Relaxed structures: Sc2AuAl3

In Sc2AuAl3, one Au atom in 8 was replaced by Pd, Ag or In. All runs used one cell of 48 atoms, in which the atoms and the lattice relaxed.

Sc2AuAl3 (R-3m), relaxed in PBEsol:
{"group": "R-3m", "cell": {"a": 5.346, "c": 12.821}, "sites": [["Al", "9d", 0, 0.5, 0.5], ["Au", "3a", 0, 0, 0], ["Sc", "6c", 0, 0, 0.3754]]}

Sc2AuAl3 (R-3m), relaxed in r2SCAN+SOC:
{"group": "R-3m", "cell": {"a": 5.362, "c": 12.874}, "sites": [["Al", "9d", 0, 0.5, 0.5], ["Au", "3a", 0, 0, 0], ["Sc", "6c", 0, 0, 0.3756]]}

Sc2AuAl3 (R-3m), relaxed in HSE06:
{"group": "R-3m", "cell": {"a": 5.381, "c": 12.903}, "sites": [["Al", "9d", 0, 0.5, 0.5], ["Au", "3a", 0, 0, 0], ["Sc", "6c", 0, 0, 0.3754]]}

Pd substituting for Au in Sc2AuAl3 (R-3m), 1 in 8, relaxed in r2SCAN:
{"group": "R-3m", "cell": {"a": 10.734, "c": 25.72}, "sites": [["Al", "18h", 0.0829, 0.1659, 0.9183], ["Al", "18h", 0.0834, 0.1667, 0.4167], ["Al", "36i", 0, 0.2499, 0.7501], ["Au", "3b", 0, 0, 0.5], ["Au", "9d", 0, 0.5, 0.5], ["Au", "9e", 0, 0.5, 0], ["Pd", "3a", 0, 0, 0], ["Sc", "6c", 0, 0, 0.1876], ["Sc", "6c", 0, 0, 0.312], ["Sc", "18h", 0.0001, 0.5, 0.8121], ["Sc", "18h", 0.0001, 0.5001, 0.6878]]}

Pd substituting for Au in Sc2AuAl3 (R-3m), 1 in 8, relaxed in PBEsol:
{"group": "R-3m", "cell": {"a": 10.69, "c": 25.576}, "sites": [["Al", "18h", 0.083, 0.1659, 0.9184], ["Al", "18h", 0.0834, 0.1667, 0.4167], ["Al", "36i", 0, 0.2499, 0.7501], ["Au", "3b", 0, 0, 0.5], ["Au", "9d", 0, 0.5, 0.5], ["Au", "9e", 0, 0.5, 0], ["Pd", "3a", 0, 0, 0], ["Sc", "6c", 0, 0, 0.1874], ["Sc", "6c", 0, 0, 0.3122], ["Sc", "18h", 0.0001, 0.5, 0.8122], ["Sc", "18h", 0.0001, 0.5001, 0.6876]]}

Pd substituting for Au in Sc2AuAl3 (R-3m), 1 in 8, relaxed in r2SCAN+SOC:
{"group": "R-3m", "cell": {"a": 10.724, "c": 25.686}, "sites": [["Al", "18h", 0.083, 0.166, 0.9182], ["Al", "18h", 0.0834, 0.1667, 0.4167], ["Al", "36i", 0, 0.2498, 0.7501], ["Au", "3b", 0, 0, 0.5], ["Au", "9d", 0, 0.5, 0.5], ["Au", "9e", 0, 0.5, 0], ["Pd", "3a", 0, 0, 0], ["Sc", "6c", 0, 0, 0.1875], ["Sc", "6c", 0, 0, 0.3121], ["Sc", "18h", 0, 0.5, 0.1879], ["Sc", "18h", 0.0001, 0.5001, 0.3122]]}

Pd substituting for Au in Sc2AuAl3 (R-3m), 1 in 8, relaxed in HSE06:
{"group": "R-3m", "cell": {"a": 10.761, "c": 25.731}, "sites": [["Al", "18h", 0.0829, 0.1658, 0.9184], ["Al", "18h", 0.0834, 0.1667, 0.4167], ["Al", "36i", 0.0001, 0.2498, 0.7501], ["Au", "3b", 0, 0, 0.5], ["Au", "9d", 0, 0.5, 0.5], ["Au", "9e", 0, 0.5, 0], ["Pd", "3a", 0, 0, 0], ["Sc", "6c", 0, 0, 0.1874], ["Sc", "6c", 0, 0, 0.3122], ["Sc", "18h", 0, 0.5, 0.1879], ["Sc", "18h", 0.0001, 0.5, 0.3123]]}

Ag substituting for Au in Sc2AuAl3 (R-3m), 1 in 8, relaxed in r2SCAN:
{"group": "R-3m", "cell": {"a": 10.746, "c": 25.779}, "sites": [["Ag", "3a", 0, 0, 0], ["Al", "18h", 0.0834, 0.1667, 0.4167], ["Al", "18h", 0.0836, 0.1672, 0.9165], ["Al", "36i", 0.0002, 0.2497, 0.2499], ["Au", "3b", 0, 0, 0.5], ["Au", "9d", 0, 0.5, 0.5], ["Au", "9e", 0, 0.5, 0], ["Sc", "6c", 0, 0, 0.1879], ["Sc", "6c", 0, 0, 0.3121], ["Sc", "18h", 0.0002, 0.5001, 0.1878], ["Sc", "18h", 0.0011, 0.5006, 0.312]]}

Ag substituting for Au in Sc2AuAl3 (R-3m), 1 in 8, relaxed in PBEsol:
{"group": "R-3m", "cell": {"a": 10.701, "c": 25.634}, "sites": [["Ag", "3a", 0, 0, 0], ["Al", "18h", 0.0833, 0.1667, 0.4167], ["Al", "18h", 0.0835, 0.1671, 0.9166], ["Al", "36i", 0.0002, 0.2498, 0.2499], ["Au", "3b", 0, 0, 0.5], ["Au", "9d", 0, 0.5, 0.5], ["Au", "9e", 0, 0.5, 0], ["Sc", "6c", 0, 0, 0.1878], ["Sc", "6c", 0, 0, 0.3123], ["Sc", "18h", 0.0001, 0.5001, 0.1877], ["Sc", "18h", 0.0012, 0.5006, 0.3122]]}

Ag substituting for Au in Sc2AuAl3 (R-3m), 1 in 8, relaxed in r2SCAN+SOC:
{"group": "R-3m", "cell": {"a": 10.736, "c": 25.745}, "sites": [["Ag", "3a", 0, 0, 0], ["Al", "18h", 0.0834, 0.1667, 0.4167], ["Al", "18h", 0.0836, 0.1673, 0.9164], ["Al", "36i", 0.0003, 0.2497, 0.2499], ["Au", "3b", 0, 0, 0.5], ["Au", "9d", 0, 0.5, 0.5], ["Au", "9e", 0, 0.5, 0], ["Sc", "6c", 0, 0, 0.1879], ["Sc", "6c", 0, 0, 0.3122], ["Sc", "18h", 0.0002, 0.5001, 0.1877], ["Sc", "18h", 0.0014, 0.5007, 0.312]]}

Ag substituting for Au in Sc2AuAl3 (R-3m), 1 in 8, relaxed in HSE06:
{"group": "R-3m", "cell": {"a": 10.775, "c": 25.795}, "sites": [["Ag", "3a", 0, 0, 0], ["Al", "18h", 0.0834, 0.1667, 0.4167], ["Al", "18h", 0.0837, 0.1674, 0.9164], ["Al", "36i", 0.0003, 0.2495, 0.2499], ["Au", "3b", 0, 0, 0.5], ["Au", "9d", 0, 0.5, 0.5], ["Au", "9e", 0, 0.5, 0], ["Sc", "6c", 0, 0, 0.1877], ["Sc", "6c", 0, 0, 0.3122], ["Sc", "18h", 0.0003, 0.5001, 0.1876], ["Sc", "18h", 0.0014, 0.5007, 0.3121]]}

In substituting for Au in Sc2AuAl3 (R-3m), 1 in 8, relaxed in r2SCAN:
{"group": "R-3m", "cell": {"a": 10.743, "c": 25.971}, "sites": [["Al", "18h", 0.0834, 0.1668, 0.4165], ["Al", "18h", 0.0844, 0.1687, 0.9134], ["Al", "36i", 0.0004, 0.2498, 0.2502], ["Au", "3b", 0, 0, 0.5], ["Au", "9d", 0, 0.5, 0.5], ["Au", "9e", 0, 0.5, 0], ["In", "3a", 0, 0, 0], ["Sc", "6c", 0, 0, 0.1887], ["Sc", "6c", 0, 0, 0.3121], ["Sc", "18h", 0.0001, 0.5001, 0.6882], ["Sc", "18h", 0.0004, 0.5002, 0.1876]]}

In substituting for Au in Sc2AuAl3 (R-3m), 1 in 8, relaxed in PBEsol:
{"group": "R-3m", "cell": {"a": 10.698, "c": 25.827}, "sites": [["Al", "18h", 0.0834, 0.1667, 0.4165], ["Al", "18h", 0.0842, 0.1684, 0.9134], ["Al", "36i", 0.0004, 0.2498, 0.2502], ["Au", "3b", 0, 0, 0.5], ["Au", "9d", 0, 0.5, 0.5], ["Au", "9e", 0, 0.5, 0], ["In", "3a", 0, 0, 0], ["Sc", "6c", 0, 0, 0.1887], ["Sc", "6c", 0, 0, 0.3123], ["Sc", "18h", 0.0001, 0.5001, 0.688], ["Sc", "18h", 0.0005, 0.5002, 0.1874]]}

In substituting for Au in Sc2AuAl3 (R-3m), 1 in 8, relaxed in r2SCAN+SOC:
{"group": "R-3m", "cell": {"a": 10.732, "c": 25.94}, "sites": [["Al", "18h", 0.0834, 0.1668, 0.4165], ["Al", "18h", 0.0844, 0.1688, 0.9134], ["Al", "36i", 0.0005, 0.2498, 0.2502], ["Au", "3b", 0, 0, 0.5], ["Au", "9d", 0, 0.5, 0.5], ["Au", "9e", 0, 0.5, 0], ["In", "3a", 0, 0, 0], ["Sc", "6c", 0, 0, 0.1887], ["Sc", "6c", 0, 0, 0.3122], ["Sc", "18h", 0, 0.5, 0.3119], ["Sc", "18h", 0.0005, 0.5002, 0.1875]]}

In substituting for Au in Sc2AuAl3 (R-3m), 1 in 8, relaxed in HSE06:
{"group": "R-3m", "cell": {"a": 10.764, "c": 26.009}, "sites": [["Al", "18h", 0.0834, 0.1669, 0.4165], ["Al", "18h", 0.0844, 0.1688, 0.9134], ["Al", "36i", 0.0004, 0.2498, 0.2502], ["Au", "3b", 0, 0, 0.5], ["Au", "9d", 0, 0.5, 0.5], ["Au", "9e", 0, 0.5, 0], ["In", "3a", 0, 0, 0], ["Sc", "6c", 0, 0, 0.1884], ["Sc", "6c", 0, 0, 0.3122], ["Sc", "18h", 0.0001, 0.5001, 0.1874], ["Sc", "18h", 0.0005, 0.5002, 0.688]]}
